Hexagonal TiRhSi from first principles

This crystal was derived from TiRhGe (P63/mmc) by replacing Ge by Si.

The geometry is from r2SCAN (our DFT code, 500 eV cutoff) under symmetry constraints. Values from the hybrid HSE06 (our DFT code) follow a separate relaxation.

Computing times, on virtual CPUs of a shared AMD EPYC server
Method | k-points | One run
r2SCAN (our DFT code) | 9×9×7 | 25 s on 1 CPU
r2SCAN+D3(BJ) (our DFT code) | 9×9×7 | 14 s on 1 CPU
OFR2 (VASP) | 9×9×7 | not given
HSE06 (our DFT code) | 7×7×6 | 43 s on 2 CPUs
One run is the wall time to compute the 6-atom cell from scratch, at fixed geometry with those k-points, plus any analysis of its bands, orbitals and charges, which differs between methods.

The plasma energy is the unscreened one, from the bands' slopes on the Fermi surface, which was sampled on a fine grid of its own, and not on the k-mesh. It is not the plasmon's energy, which is shifted by transitions between bands. Among metals that have been measured, Drude fits to optical data mostly come within 10% of such values for simple and noble metals. They are up to about 40% lower for transition metals and their compounds, and lower still for strongly correlated ones. The mean over directions is a root mean square, and can be far from the value in any one direction: here the values in the basal plane and along c differ by a factor of up to 2.0. The resistivity is only the part that phonons cause in a perfect, ordered crystal, by the Boltzmann equation with harmonic phonons and no thermal expansion. In tests, half of 74 compounds measured 1.1 to 2 times r2SCAN's value, or 1.2 to 2.1 times PBEsol's, in part from their defects. A quarter measured more, carbides often several times as much, and a few about a third less than was computed. The mean over directions is the inverse of the mean conductivity, and is near a polycrystal's value. HSE06 tends to make a metal's bands too wide and its moments too large, so a GGA is often nearer to measurement.

The crystal is hexagonal (P63/mmc). Its primitive cell in POSCAR format:
TiRhSi
1.0
4.2569 0 0
-2.1285 3.6866 0
0 0 5.3342
Ti Si Rh
2 2 2
Direct
0 0 0
0 0 0.5
0.3333 0.6667 0.75
0.6667 0.3333 0.25
0.3333 0.6667 0.25
0.6667 0.3333 0.75

Formation energy (eV/atom): r2SCAN gives −0.907, HSE06 gives −1.020
Volume per atom (Å³): r2SCAN gives 13.95, HSE06 gives 13.77
Resistivity from phonons at 300 K (mean over directions), in μΩ cm: r2SCAN gives 26.6
Drude plasma energy (mean over directions), in eV: r2SCAN gives 5.86

It has no band gap in r2SCAN, and the states at the Fermi level are mainly Ti d and Rh d. It has none in HSE06 either.

At 0 K, r2SCAN finds no imaginary vibration in a supercell of 192 atoms.